Relaxed structures: Ti2TaMoGeSi

Shear strain was applied to Ti2TaMoGeSi between [001] and [010]. The strain is the decrease of the right angle between them, in hundredths of a radian. Indices refer to the conventional cell of the ordered crystal (Pm). On the tetragonal axes of the simpler crystal in which Mo and Ta aren't told apart, [001] is of the type <100> and [010] is of the type <100>. Only the atoms relaxed in the strained cells.

Ti2TaMoGeSi (Pm), relaxed in r2SCAN (VASP):
{"group": "Pm", "cell": {"a": 7.197, "b": 3.508, "c": 7.367, "beta": 90.73}, "sites": [["Ge", "1a", 0.2647, 0, 0.4991], ["Ge", "1a", 0.2811, 0, 0.009], ["Mo", "1a", 0.6488, 0, 0.9831], ["Mo", "1b", 0.3743, 0.5, 0.2641], ["Si", "1b", 0.729, 0.5, 0.2418], ["Si", "1b", 0.7452, 0.5, 0.7509], ["Ta", "1a", 0.6378, 0, 0.5019], ["Ta", "1b", 0.3823, 0.5, 0.7501], ["Ti", "1a", 0.0007, 0, 0.2476], ["Ti", "1a", 0.0089, 0, 0.7536], ["Ti", "1b", 0.9905, 0.5, 0.4967], ["Ti", "1b", 0.9986, 0.5, 0.0021]]}

Ti2TaMoGeSi (Pm), relaxed in PBEsol (VASP):
{"group": "Pm", "cell": {"a": 7.168, "b": 3.465, "c": 7.334, "beta": 90.64}, "sites": [["Ge", "1a", 0.2639, 0, 0.4983], ["Ge", "1a", 0.281, 0, 0.0085], ["Mo", "1a", 0.6483, 0, 0.9853], ["Mo", "1b", 0.3741, 0.5, 0.2624], ["Si", "1b", 0.7292, 0.5, 0.2418], ["Si", "1b", 0.7459, 0.5, 0.7519], ["Ta", "1a", 0.6372, 0, 0.503], ["Ta", "1b", 0.382, 0.5, 0.7487], ["Ti", "1a", 0.0018, 0, 0.2471], ["Ti", "1a", 0.0099, 0, 0.7538], ["Ti", "1b", 0.9902, 0.5, 0.4967], ["Ti", "1b", 0.9986, 0.5, 0.0025]]}

Ti2TaMoGeSi (Pm), +1.2% shear strain between [001] and [010], relaxed in r2SCAN (VASP):
12
Lattice="0.0209 3.5082 0 -7.3669 -0.0446 -0.005 0.0874 0.0005 7.1963" pbc="T T T"
Ti -7.341 1.709 0.005
Ti -3.696 1.733 0.066
Si -1.802 1.741 1.832
Si -5.551 1.722 1.946
Mo -0.073 3.5 2.527
Ta -3.638 -0.022 2.604
Ta -1.777 1.744 4.444
Mo -5.356 1.728 4.499
Ge -7.238 -0.043 5.168
Ge -3.626 -0.021 5.289
Ti -1.707 3.496 7.131
Ti -5.456 -0.032 7.187

Ti2TaMoGeSi (Pm), +1.2% shear strain between [001] and [010], relaxed in PBEsol (VASP):
12
Lattice="0.0208 3.4637 0 -7.3372 -0.044 -0.0002 0.0824 0.0005 7.1678" pbc="T T T"
Ti -7.308 1.687 0.011
Ti -3.682 1.71 0.071
Si -1.789 1.72 1.82
Si -5.531 1.699 1.941
Mo -0.06 3.457 2.52
Ta -3.616 -0.02 2.601
Ta -1.783 1.721 4.429
Mo -5.349 1.704 4.487
Ge -7.215 -0.043 5.153
Ge -3.62 -0.021 5.277
Ti -1.704 3.452 7.096
Ti -5.442 -0.032 7.154

Ti2TaMoGeSi (Pm), +2.4% shear strain between [001] and [010], relaxed in r2SCAN (VASP):
12
Lattice="0.0417 3.5082 0 -7.3669 -0.0892 -0.005 0.0874 0.001 7.1963" pbc="T T T"
Ti -7.33 1.664 0.005
Ti -3.686 1.711 0.066
Si -1.792 1.729 1.831
Si -5.541 1.69 1.947
Mo -0.054 3.491 2.527
Ta -3.637 -0.043 2.605
Ta -1.767 1.733 4.444
Mo -5.344 1.702 4.499
Ge -7.238 -0.087 5.168
Ge -3.626 -0.042 5.29
Ti -1.686 3.485 7.131
Ti -5.456 -0.065 7.187

Ti2TaMoGeSi (Pm), +2.4% shear strain between [001] and [010], relaxed in PBEsol (VASP):
12
Lattice="0.0416 3.4637 0 -7.3372 -0.088 -0.0002 0.0824 0.001 7.1678" pbc="T T T"
Ti -7.298 1.643 0.01
Ti -3.671 1.689 0.071
Si -1.779 1.709 1.82
Si -5.52 1.667 1.942
Mo -0.042 3.451 2.52
Ta -3.615 -0.04 2.601
Ta -1.773 1.709 4.429
Mo -5.337 1.677 4.488
Ge -7.215 -0.086 5.153
Ge -3.62 -0.043 5.278
Ti -1.683 3.441 7.096
Ti -5.442 -0.064 7.154

Ti2TaMoGeSi (Pm), +3.6% shear strain between [001] and [010], relaxed in r2SCAN (VASP):
12
Lattice="0.0626 3.5082 0 -7.3669 -0.1337 -0.005 0.0874 0.0015 7.1963" pbc="T T T"
Ti -7.319 1.618 0.005
Ti -3.677 1.69 0.067
Si -1.781 1.716 1.83
Si -5.53 1.658 1.948
Mo -0.037 3.482 2.527
Ta -3.636 -0.064 2.606
Ta -1.757 1.722 4.443
Mo -5.331 1.676 4.499
Ge -7.238 -0.131 5.167
Ge -3.626 -0.063 5.291
Ti -1.664 3.473 7.13
Ti -5.457 -0.097 7.188

Ti2TaMoGeSi (Pm), +3.6% shear strain between [001] and [010], relaxed in PBEsol (VASP):
12
Lattice="0.0624 3.4637 0 -7.3372 -0.132 -0.0002 0.0824 0.0015 7.1678" pbc="T T T"
Ti -7.286 1.598 0.01
Ti -3.662 1.668 0.071
Si -1.768 1.697 1.819
Si -5.51 1.635 1.943
Mo -0.023 3.445 2.52
Ta -3.614 -0.06 2.602
Ta -1.764 1.697 4.428
Mo -5.325 1.65 4.487
Ge -7.215 -0.129 5.152
Ge -3.62 -0.064 5.279
Ti -1.662 3.43 7.095
Ti -5.443 -0.096 7.154
